Relaxed structures: Mg3HgZn2Te6

In Mg3HgZn2Te6, every Mg atom was replaced by Be or Ca. Each began in the structure of Mg3HgZn2Te6, and the atoms and the lattice relaxed within its symmetry.

Mg3HgZn2Te6 (P3m1), relaxed in PBEsol (our DFT code):
{"group": "P3m1", "cell": {"a": 4.455, "c": 22.115}, "sites": [["Hg", "1a", 0, 0, 0.841], ["Mg", "1a", 0, 0, 0.1676], ["Mg", "1a", 0, 0, 0.4948], ["Mg", "1c", "2/3", "1/3", 0.6659], ["Te", "1a", 0, 0, 0.2942], ["Te", "1a", 0, 0, 0.6207], ["Te", "1a", 0, 0, 0.9675], ["Te", "1c", "2/3", "1/3", 0.1225], ["Te", "1c", "2/3", "1/3", 0.4499], ["Te", "1c", "2/3", "1/3", 0.7921], ["Zn", "1c", "2/3", "1/3", 0.0031], ["Zn", "1c", "2/3", "1/3", 0.3307]]}

Mg3HgZn2Te6 (P3m1), relaxed in LDA (VASP):
{"group": "P3m1", "cell": {"a": 4.411, "c": 21.94}, "sites": [["Hg", "1a", 0, 0, 0.8413], ["Mg", "1a", 0, 0, 0.1677], ["Mg", "1a", 0, 0, 0.4948], ["Mg", "1c", "2/3", "1/3", 0.666], ["Te", "1a", 0, 0, 0.2942], ["Te", "1a", 0, 0, 0.6205], ["Te", "1a", 0, 0, 0.9677], ["Te", "1c", "2/3", "1/3", 0.1224], ["Te", "1c", "2/3", "1/3", 0.4496], ["Te", "1c", "2/3", "1/3", 0.792], ["Zn", "1c", "2/3", "1/3", 0.0031], ["Zn", "1c", "2/3", "1/3", 0.3307]]}

Be3HgZn2Te6 (P3m1), relaxed in PBEsol (our DFT code):
{"group": "P3m1", "cell": {"a": 4.153, "c": 20.803}, "sites": [["Be", "1a", 0, 0, 0.1732], ["Be", "1a", 0, 0, 0.4994], ["Be", "1c", "2/3", "1/3", 0.6528], ["Hg", "1a", 0, 0, 0.8335], ["Te", "1a", 0, 0, 0.2902], ["Te", "1a", 0, 0, 0.6169], ["Te", "1a", 0, 0, 0.965], ["Te", "1c", "2/3", "1/3", 0.1374], ["Te", "1c", "2/3", "1/3", 0.4632], ["Te", "1c", "2/3", "1/3", 0.769], ["Zn", "1c", "2/3", "1/3", 0.0116], ["Zn", "1c", "2/3", "1/3", 0.3377]]}

Be3HgZn2Te6 (P3m1), relaxed in r2SCAN (our DFT code):
{"group": "P3m1", "cell": {"a": 4.191, "c": 20.996}, "sites": [["Be", "1a", 0, 0, 0.1735], ["Be", "1a", 0, 0, 0.4995], ["Be", "1c", "2/3", "1/3", 0.6534], ["Hg", "1a", 0, 0, 0.8337], ["Te", "1a", 0, 0, 0.2902], ["Te", "1a", 0, 0, 0.6168], ["Te", "1a", 0, 0, 0.9652], ["Te", "1c", "2/3", "1/3", 0.137], ["Te", "1c", "2/3", "1/3", 0.4627], ["Te", "1c", "2/3", "1/3", 0.7693], ["Zn", "1c", "2/3", "1/3", 0.0113], ["Zn", "1c", "2/3", "1/3", 0.3374]]}

Ca3HgZn2Te6 (P3m1), unstable to distortion according to a learned potential, relaxed in PBEsol (our DFT code):
{"group": "P3m1", "cell": {"a": 4.567, "c": 23.824}, "sites": [["Ca", "1a", 0, 0, 0.1656], ["Ca", "1a", 0, 0, 0.4939], ["Ca", "1c", "2/3", "1/3", 0.6782], ["Hg", "1a", 0, 0, 0.85], ["Te", "1a", 0, 0, 0.2947], ["Te", "1a", 0, 0, 0.6209], ["Te", "1a", 0, 0, 0.9678], ["Te", "1c", "2/3", "1/3", 0.1089], ["Te", "1c", "2/3", "1/3", 0.4374], ["Te", "1c", "2/3", "1/3", 0.8069], ["Zn", "1c", "2/3", "1/3", 0.3273], ["Zn", "1c", "2/3", "1/3", 0.9984]]}

Ca3HgZn2Te6 (P3m1), unstable to distortion according to a learned potential, relaxed in r2SCAN (our DFT code):
{"group": "P3m1", "cell": {"a": 4.632, "c": 23.922}, "sites": [["Ca", "1a", 0, 0, 0.1652], ["Ca", "1a", 0, 0, 0.4934], ["Ca", "1c", "2/3", "1/3", 0.6773], ["Hg", "1a", 0, 0, 0.8496], ["Te", "1a", 0, 0, 0.2947], ["Te", "1a", 0, 0, 0.621], ["Te", "1a", 0, 0, 0.968], ["Te", "1c", "2/3", "1/3", 0.1097], ["Te", "1c", "2/3", "1/3", 0.4381], ["Te", "1c", "2/3", "1/3", 0.8064], ["Zn", "1c", "2/3", "1/3", 0.3278], ["Zn", "1c", "2/3", "1/3", 0.9989]]}

Ca3HgZn2Te6 (P3m1), unstable to distortion according to a learned potential, relaxed in LDA (VASP):
{"group": "P3m1", "cell": {"a": 4.506, "c": 23.654}, "sites": [["Ca", "1a", 0, 0, 0.166], ["Ca", "1a", 0, 0, 0.4942], ["Ca", "1c", "2/3", "1/3", 0.6784], ["Hg", "1a", 0, 0, 0.8503], ["Te", "1a", 0, 0, 0.2946], ["Te", "1a", 0, 0, 0.6207], ["Te", "1a", 0, 0, 0.9679], ["Te", "1c", "2/3", "1/3", 0.1088], ["Te", "1c", "2/3", "1/3", 0.4371], ["Te", "1c", "2/3", "1/3", 0.8064], ["Zn", "1c", "2/3", "1/3", 0.3272], ["Zn", "1c", "2/3", "1/3", 0.9985]]}
